Relaxed structures: PbMgSeTe

Hydrostatic pressure was applied to PbMgSeTe. The atoms and the lattice relaxed at each pressure.

PbMgSeTe (P3m1), unstable to distortion according to a learned potential, relaxed in WC (GPAW):
{"group": "P3m1", "cell": {"a": 4.289, "c": 8.586}, "sites": [["Mg", "1c", "2/3", "1/3", 0.9878], ["Pb", "1a", 0, 0, 0.5252], ["Se", "1a", 0, 0, 0.9099], ["Te", "1c", "2/3", "1/3", 0.3271]]}

PbMgSeTe (P3m1), unstable to distortion according to a learned potential, relaxed in revTPSS (VASP):
{"group": "P3m1", "cell": {"a": 4.311, "c": 8.706}, "sites": [["Mg", "1c", "2/3", "1/3", 0.9879], ["Pb", "1a", 0, 0, 0.5244], ["Se", "1a", 0, 0, 0.9116], ["Te", "1c", "2/3", "1/3", 0.3261]]}

PbMgSeTe (P3m1), unstable to distortion according to a learned potential, relaxed in LDA (CP2K):
{"group": "P3m1", "cell": {"a": 4.247, "c": 8.539}, "sites": [["Mg", "1c", "2/3", "1/3", 0.9873], ["Pb", "1a", 0, 0, 0.526], ["Se", "1a", 0, 0, 0.9061], ["Te", "1c", "2/3", "1/3", 0.3306]]}

PbMgSeTe (P3m1), at 1.5 GPa, relaxed in PBEsol (Quantum ESPRESSO):
{"group": "P3m1", "cell": {"a": 4.221, "c": 8.478}, "sites": [["Mg", "1c", "2/3", "1/3", 0.9886], ["Pb", "1a", 0, 0, 0.5284], ["Se", "1a", 0, 0, 0.9075], ["Te", "1c", "2/3", "1/3", 0.3255]]}

PbMgSeTe (P3m1), at 1.5 GPa, relaxed in WC (GPAW):
{"group": "P3m1", "cell": {"a": 4.219, "c": 8.481}, "sites": [["Mg", "1c", "2/3", "1/3", 0.9888], ["Pb", "1a", 0, 0, 0.5286], ["Se", "1a", 0, 0, 0.9071], ["Te", "1c", "2/3", "1/3", 0.3255]]}

PbMgSeTe (P3m1), at 1.5 GPa, relaxed in revTPSS (VASP):
{"group": "P3m1", "cell": {"a": 4.238, "c": 8.582}, "sites": [["Mg", "1c", "2/3", "1/3", 0.9888], ["Pb", "1a", 0, 0, 0.5284], ["Se", "1a", 0, 0, 0.9083], ["Te", "1c", "2/3", "1/3", 0.3245]]}

PbMgSeTe (P3m1), at 1.5 GPa, relaxed in LDA (CP2K):
{"group": "P3m1", "cell": {"a": 4.178, "c": 8.453}, "sites": [["Mg", "1c", "2/3", "1/3", 0.99], ["Pb", "1a", 0, 0, 0.5283], ["Se", "1a", 0, 0, 0.9032], ["Te", "1c", "2/3", "1/3", 0.3285]]}

PbMgSeTe (P3m1), at 3 GPa, relaxed in PBEsol (Quantum ESPRESSO):
{"group": "P3m1", "cell": {"a": 4.158, "c": 8.409}, "sites": [["Mg", "1c", "2/3", "1/3", 0.9897], ["Pb", "1a", 0, 0, 0.531], ["Se", "1a", 0, 0, 0.9051], ["Te", "1c", "2/3", "1/3", 0.3242]]}

PbMgSeTe (P3m1), at 3 GPa, relaxed in WC (GPAW):
{"group": "P3m1", "cell": {"a": 4.155, "c": 8.415}, "sites": [["Mg", "1c", "2/3", "1/3", 0.99], ["Pb", "1a", 0, 0, 0.5313], ["Se", "1a", 0, 0, 0.9047], ["Te", "1c", "2/3", "1/3", 0.3241]]}

PbMgSeTe (P3m1), at 3 GPa, relaxed in revTPSS (VASP):
{"group": "P3m1", "cell": {"a": 4.171, "c": 8.507}, "sites": [["Mg", "1c", "2/3", "1/3", 0.9901], ["Pb", "1a", 0, 0, 0.5313], ["Se", "1a", 0, 0, 0.9056], ["Te", "1c", "2/3", "1/3", 0.323]]}

PbMgSeTe (P3m1), at 3 GPa, relaxed in LDA (CP2K):
{"group": "P3m1", "cell": {"a": 4.119, "c": 8.383}, "sites": [["Mg", "1c", "2/3", "1/3", 0.9912], ["Pb", "1a", 0, 0, 0.5306], ["Se", "1a", 0, 0, 0.9011], ["Te", "1c", "2/3", "1/3", 0.3272]]}

PbMgSeTe (P3m1), at 4.5 GPa, relaxed in PBEsol (Quantum ESPRESSO):
{"group": "P3m1", "cell": {"a": 4.098, "c": 8.364}, "sites": [["Mg", "1c", "2/3", "1/3", 0.9911], ["Pb", "1a", 0, 0, 0.5332], ["Se", "1a", 0, 0, 0.9027], ["Te", "1c", "2/3", "1/3", 0.323]]}

PbMgSeTe (P3m1), at 4.5 GPa, relaxed in WC (GPAW):
{"group": "P3m1", "cell": {"a": 4.095, "c": 8.371}, "sites": [["Mg", "1c", "2/3", "1/3", 0.9914], ["Pb", "1a", 0, 0, 0.5334], ["Se", "1a", 0, 0, 0.9022], ["Te", "1c", "2/3", "1/3", 0.3229]]}

PbMgSeTe (P3m1), at 4.5 GPa, relaxed in revTPSS (VASP):
{"group": "P3m1", "cell": {"a": 4.109, "c": 8.457}, "sites": [["Mg", "1c", "2/3", "1/3", 0.9915], ["Pb", "1a", 0, 0, 0.5337], ["Se", "1a", 0, 0, 0.903], ["Te", "1c", "2/3", "1/3", 0.3218]]}

PbMgSeTe (P3m1), at 4.5 GPa, relaxed in LDA (CP2K):
{"group": "P3m1", "cell": {"a": 4.07, "c": 8.321}, "sites": [["Mg", "1c", "2/3", "1/3", 0.9912], ["Pb", "1a", 0, 0, 0.5327], ["Se", "1a", 0, 0, 0.8998], ["Te", "1c", "2/3", "1/3", 0.3263]]}
